Computed properties of GeSc2SeTe3 (R3m)

This crystal was built from GeSb2SeTe3 (R3m; itself made from GeSb2Te4 by substitution) by replacing Sb by Sc.

How was it computed?
The geometry is from rev-vdW-DF2 (Quantum ESPRESSO, 45 Ry cutoff) under symmetry constraints.

Computing times, on virtual CPUs of a shared server
Method | k-points | One run
rev-vdW-DF2 (Quantum ESPRESSO) | 11×11×11 | 4.2 min on 16 CPUs
One run is the wall time to compute the 7-atom cell from scratch, at fixed geometry with those k-points, plus any analysis of its bands, orbitals and charges, which differs between methods.

The cell's proportions changed by 34% as it relaxed. A machine-learned potential finds that this structure, once disturbed, distorts and gains at least 47 meV per atom. The density of states is a broadened average over interpolated bands, and can be 20% or more from the value at the Fermi level itself.

Where are the atoms?
data_GeSc2SeTe3
_symmetry_space_group_name_H-M 'R3m'
_symmetry_Int_Tables_number 160
_cell_length_a 3.873
_cell_length_b 3.873
_cell_length_c 47.535
_cell_angle_alpha 90
_cell_angle_beta 90
_cell_angle_gamma 120
loop_
_atom_site_label
_atom_site_fract_x
_atom_site_fract_y
_atom_site_fract_z
Ge1 0 0 0.0002
Se1 0 0 0.4388
Sc1 0 0 0.863
Sc2 0 0 0.1325
Te1 0 0 0.565
Te2 0 0 0.7035
Te3 0 0 0.2971

What does the calculation predict?
Method | Formation energy (eV/atom) | Volume per atom (Å³) | Density of states at E_F (states/eV per atom)
rev-vdW-DF2 | −0.422 | 29.41 | 0.93

It has no band gap in rev-vdW-DF2, and the states at the Fermi level are mainly Sc d and Te p.